Relaxed structures: SnMoS4

Sheets with different numbers of (100) layers were taken from layered SnMoS4, stacked as in the bulk. Indices refer to the conventional cell of the ordered crystal (C2/m). Each sheet stands free in vacuum, and its atoms and in-plane lattice relaxed.

A sheet of SnMoS4 (C2/m), 1 layer, relaxed in PBE+D3(BJ) (VASP):
6
Lattice="6.2365 0 0 0 3.2988 0 0 0 16.1667" pbc="T T F"
S 2.371 0 6.5
S 5.096 1.649 6.528
Mo 4.196 0 8.069
Sn 1.06 1.649 8.069
S 2.371 0 9.638
S 5.096 1.649 9.609

A sheet of SnMoS4 (C2/m), 2 layers, relaxed in PBE+D3(BJ) (VASP):
12
Lattice="6.2118 0 0 0 3.3244 0 0 0 21.874" pbc="T T F"
S 2.349 0 6.474
S 5.052 1.662 6.49
Mo 4.183 0 8.037
Sn 1.071 1.662 8.034
S 2.367 0 9.61
S 5.081 1.662 9.555
S 4.501 0 12.319
S 1.004 1.662 12.264
Sn 2.299 0 13.84
Mo 5.399 1.662 13.837
S 4.53 0 15.384
S 1.021 1.662 15.4
